Relaxed structures: RbNiBr3

Films of RbNiBr3 with (11-20) faces were cut to different thicknesses. Each has the bulk's composition, and bare surfaces. The in-plane lattice was held at the bulk's, and all atoms relaxed.

RbNiBr3 (P63/mmc), spin-polarized, not the ground state, relaxed in HSE06:
{"group": "P6_3/mmc", "cell": {"a": 7.461, "c": 6.306}, "sites": [["Br", "6h", 0.1566, 0.3133, 0.25], ["Ni", "2a", 0, 0, 0], ["Rb", "2d", "1/3", "2/3", 0.75]]}

RbNiBr3 (P63/mmc), spin-polarized, not the ground state, relaxed in PBEsol:
{"group": "P6_3/mmc", "cell": {"a": 7.244, "c": 6.131}, "sites": [["Br", "6h", 0.1585, 0.317, 0.25], ["Ni", "2a", 0, 0, 0], ["Rb", "2d", "1/3", "2/3", 0.75]]}

The (11-20) surface of RbNiBr3 (P63/mmc), 7.2 Å film, spin-polarized, not the ground state, relaxed in HSE06:
20
Lattice="6.3069 0 0 0 12.9284 0 0 0 20.0664" pbc="T T F"
Br 1.577 5.441 6.614
Br 4.73 7.487 6.614
Br 4.73 4.403 8.262
Ni 0 6.464 8.262
Ni 3.153 6.464 8.262
Br 1.577 8.525 8.262
Rb 1.577 2.512 8.446
Rb 4.73 10.416 8.446
Br 4.73 0.923 9.905
Br 1.577 12.005 9.905
Br 1.577 5.541 10.161
Br 4.73 7.387 10.161
Rb 4.73 3.952 11.62
Rb 1.577 8.976 11.62
Ni 0 0 11.804
Ni 3.153 0 11.804
Br 1.577 2.061 11.805
Br 4.73 10.867 11.805
Br 4.73 1.023 13.453
Br 1.577 11.905 13.453

The (11-20) surface of RbNiBr3 (P63/mmc), 7.2 Å film, spin-polarized, not the ground state, relaxed in PBEsol:
20
Lattice="6.1308 0 0 0 12.5462 0 0 0 20.0664" pbc="T T F"
Br 1.533 5.282 6.666
Br 4.598 7.264 6.666
Br 4.598 4.261 8.27
Ni 0 6.273 8.301
Ni 3.065 6.273 8.301
Br 1.533 8.285 8.27
Rb 1.533 2.404 8.489
Rb 4.598 10.142 8.489
Br 4.598 0.914 9.9
Br 1.533 11.632 9.9
Br 1.533 5.359 10.166
Br 4.598 7.187 10.166
Rb 4.598 3.869 11.578
Rb 1.533 8.677 11.578
Ni 0 0 11.766
Ni 3.065 0 11.766
Br 1.533 2.012 11.796
Br 4.598 10.534 11.796
Br 4.598 0.991 13.401
Br 1.533 11.555 13.401

The (11-20) surface of RbNiBr3 (P63/mmc), 7.2 Å film, spin-polarized, not the ground state, relaxed in r2SCAN:
20
Lattice="6.2307 0 0 0 12.775 0 0 0 20.0664" pbc="T T F"
Br 1.558 5.369 6.599
Br 4.673 7.406 6.599
Br 4.673 4.331 8.246
Br 1.558 8.444 8.246
Ni 0 6.387 8.251
Ni 3.115 6.387 8.251
Rb 1.558 2.447 8.459
Rb 4.673 10.328 8.459
Br 4.673 0.932 9.912
Br 1.558 11.843 9.912
Br 1.558 5.456 10.155
Br 4.673 7.319 10.155
Rb 4.673 3.94 11.608
Rb 1.558 8.835 11.608
Ni 0 0 11.815
Ni 3.115 0 11.815
Br 1.558 2.057 11.821
Br 4.673 10.718 11.821
Br 4.673 1.018 13.468
Br 1.558 11.757 13.468

The (11-20) surface of RbNiBr3 (P63/mmc), 10.9 Å film, spin-polarized, not the ground state, relaxed in HSE06:
30
Lattice="6.3069 0 0 0 12.9284 0 0 0 23.6882" pbc="T T F"
Br 1.577 5.455 6.424
Br 4.73 7.473 6.424
Ni 0 6.464 8.084
Ni 3.153 6.464 8.084
Br 4.73 4.379 8.166
Br 1.577 8.549 8.166
Rb 1.577 2.59 8.369
Rb 4.73 10.338 8.369
Br 1.577 5.522 9.937
Br 4.73 7.407 9.937
Br 4.73 0.982 10.068
Br 1.577 11.947 10.068
Ni 0 0 11.844
Ni 3.153 0 11.844
Br 1.577 2.028 11.844
Rb 4.73 4.406 11.844
Rb 1.577 8.523 11.844
Br 4.73 10.9 11.844
Br 4.73 0.982 13.62
Br 1.577 11.947 13.62
Br 1.577 5.522 13.751
Br 4.73 7.407 13.751
Rb 1.577 2.59 15.319
Rb 4.73 10.338 15.319
Br 4.73 4.379 15.522
Br 1.577 8.549 15.522
Ni 0 6.464 15.605
Ni 3.153 6.464 15.605
Br 1.577 5.455 17.264
Br 4.73 7.473 17.264

The (11-20) surface of RbNiBr3 (P63/mmc), 10.9 Å film, spin-polarized, not the ground state, relaxed in PBEsol:
30
Lattice="6.1308 0 0 0 12.5462 0 0 0 23.6882" pbc="T T F"
Br 1.533 5.296 6.544
Br 4.598 7.25 6.544
Br 4.598 4.239 8.243
Ni 0 6.273 8.193
Ni 3.065 6.273 8.193
Br 1.533 8.308 8.243
Rb 1.533 2.476 8.444
Rb 4.598 10.07 8.444
Br 1.533 5.342 10.009
Br 4.598 7.204 10.009
Br 4.598 0.967 10.097
Br 1.533 11.58 10.097
Ni 0 0 11.844
Ni 3.065 0 11.844
Br 1.533 1.988 11.844
Rb 4.598 4.255 11.844
Rb 1.533 8.291 11.844
Br 4.598 10.558 11.844
Br 4.598 0.967 13.591
Br 1.533 11.58 13.591
Br 1.533 5.342 13.679
Br 4.598 7.204 13.679
Rb 1.533 2.476 15.244
Rb 4.598 10.07 15.244
Br 4.598 4.239 15.445
Br 1.533 8.308 15.445
Ni 0 6.273 15.496
Ni 3.065 6.273 15.496
Br 1.533 5.296 17.145
Br 4.598 7.25 17.145

The (11-20) surface of RbNiBr3 (P63/mmc), 10.9 Å film, spin-polarized, not the ground state, relaxed in r2SCAN:
30
Lattice="6.2307 0 0 0 12.775 0 0 0 23.6882" pbc="T T F"
Br 1.558 5.385 6.448
Br 4.673 7.39 6.448
Ni 0 6.387 8.114
Ni 3.115 6.387 8.114
Br 4.673 4.306 8.187
Br 1.558 8.469 8.187
Rb 1.558 2.519 8.389
Rb 4.673 10.256 8.389
Br 1.558 5.439 9.968
Br 4.673 7.336 9.968
Br 4.673 0.987 10.066
Br 1.558 11.788 10.066
Ni 0 0 11.844
Ni 3.115 0 11.844
Br 1.558 2.026 11.844
Rb 4.673 4.344 11.844
Rb 1.558 8.431 11.844
Br 4.673 10.749 11.844
Br 4.673 0.987 13.622
Br 1.558 11.788 13.622
Br 1.558 5.439 13.72
Br 4.673 7.336 13.72
Rb 1.558 2.519 15.299
Rb 4.673 10.256 15.299
Br 4.673 4.306 15.501
Br 1.558 8.469 15.501
Ni 0 6.387 15.574
Ni 3.115 6.387 15.574
Br 1.558 5.385 17.24
Br 4.673 7.39 17.24

The (11-20) surface of RbNiBr3 (P63/mmc), 14.5 Å film, spin-polarized, not the ground state, relaxed in HSE06:
40
Lattice="6.3069 0 0 0 12.9284 0 0 0 27.31" pbc="T T F"
Br 1.577 5.455 6.441
Br 4.73 7.473 6.441
Ni 0 6.464 8.101
Ni 3.153 6.464 8.101
Br 4.73 4.397 8.174
Br 1.577 8.532 8.174
Rb 1.577 2.571 8.324
Rb 4.73 10.357 8.324
Br 4.73 0.958 9.875
Br 1.577 11.97 9.875
Br 1.577 5.514 9.965
Br 4.73 7.414 9.965
Ni 0 0 11.674
Ni 3.153 0 11.674
Br 1.577 2.027 11.737
Br 4.73 10.902 11.737
Rb 4.73 4.361 11.789
Rb 1.577 8.567 11.789
Br 4.73 1.031 13.403
Br 1.577 11.897 13.403
Br 1.577 5.433 13.907
Br 4.73 7.495 13.907
Rb 1.577 2.103 15.521
Rb 4.73 10.825 15.521
Br 4.73 4.437 15.573
Ni 0 6.464 15.636
Ni 3.153 6.464 15.636
Br 1.577 8.491 15.573
Br 4.73 0.95 17.345
Br 1.577 11.979 17.345
Br 1.577 5.506 17.435
Br 4.73 7.422 17.435
Rb 4.73 3.893 18.986
Rb 1.577 9.035 18.986
Br 1.577 2.067 19.136
Br 4.73 10.861 19.136
Ni 0 0 19.209
Ni 3.153 0 19.209
Br 4.73 1.009 20.869
Br 1.577 11.92 20.869

The (11-20) surface of RbNiBr3 (P63/mmc), 14.5 Å film, spin-polarized, not the ground state, relaxed in PBEsol:
40
Lattice="6.1308 0 0 0 12.5462 0 0 0 27.31" pbc="T T F"
Br 1.533 5.296 6.603
Br 4.598 7.25 6.603
Br 4.598 4.252 8.294
Ni 0 6.273 8.251
Ni 3.065 6.273 8.251
Br 1.533 8.294 8.294
Rb 1.533 2.456 8.459
Rb 4.598 10.09 8.459
Br 4.598 0.949 9.98
Br 1.533 11.597 9.98
Br 1.533 5.334 10.079
Br 4.598 7.212 10.079
Ni 0 0 11.749
Ni 3.065 0 11.749
Br 1.533 1.99 11.813
Rb 4.598 4.216 11.826
Rb 1.533 8.33 11.826
Br 4.598 10.557 11.813
Br 4.598 1.006 13.449
Br 1.533 11.54 13.449
Br 1.533 5.267 13.861
Br 4.598 7.279 13.861
Rb 1.533 2.057 15.484
Br 4.598 4.283 15.497
Br 1.533 8.263 15.497
Rb 4.598 10.489 15.484
Ni 0 6.273 15.561
Ni 3.065 6.273 15.561
Br 4.598 0.939 17.231
Br 1.533 11.607 17.231
Br 1.533 5.324 17.33
Br 4.598 7.222 17.33
Rb 4.598 3.817 18.851
Rb 1.533 8.729 18.851
Br 1.533 2.021 19.016
Br 4.598 10.525 19.016
Ni 0 0 19.059
Ni 3.065 0 19.059
Br 4.598 0.977 20.707
Br 1.533 11.569 20.707

The (11-20) surface of RbNiBr3 (P63/mmc), 14.5 Å film, spin-polarized, not the ground state, relaxed in r2SCAN:
40
Lattice="6.2307 0 0 0 12.775 0 0 0 27.31" pbc="T T F"
Br 1.558 5.384 6.473
Br 4.673 7.391 6.473
Ni 0 6.387 8.139
Ni 3.115 6.387 8.139
Br 4.673 4.321 8.203
Br 1.558 8.454 8.203
Rb 1.558 2.502 8.369
Rb 4.673 10.273 8.369
Br 4.673 0.968 9.922
Br 1.558 11.807 9.922
Br 1.558 5.433 10.005
Br 4.673 7.342 10.005
Ni 0 0 11.722
Ni 3.115 0 11.722
Br 1.558 2.028 11.781
Rb 4.673 4.3 11.798
Rb 1.558 8.475 11.798
Br 4.673 10.747 11.781
Br 4.673 1.028 13.453
Br 1.558 11.747 13.453
Br 1.558 5.359 13.857
Br 4.673 7.416 13.857
Rb 1.558 2.087 15.512
Br 4.673 4.36 15.529
Br 1.558 8.415 15.529
Rb 4.673 10.688 15.512
Ni 0 6.387 15.588
Ni 3.115 6.387 15.588
Br 4.673 0.955 17.305
Br 1.558 11.82 17.305
Br 1.558 5.419 17.388
Br 4.673 7.356 17.388
Rb 4.673 3.886 18.941
Rb 1.558 8.889 18.941
Br 1.558 2.067 19.107
Br 4.673 10.708 19.107
Ni 0 0 19.171
Ni 3.115 0 19.171
Br 4.673 1.004 20.837
Br 1.558 11.771 20.837
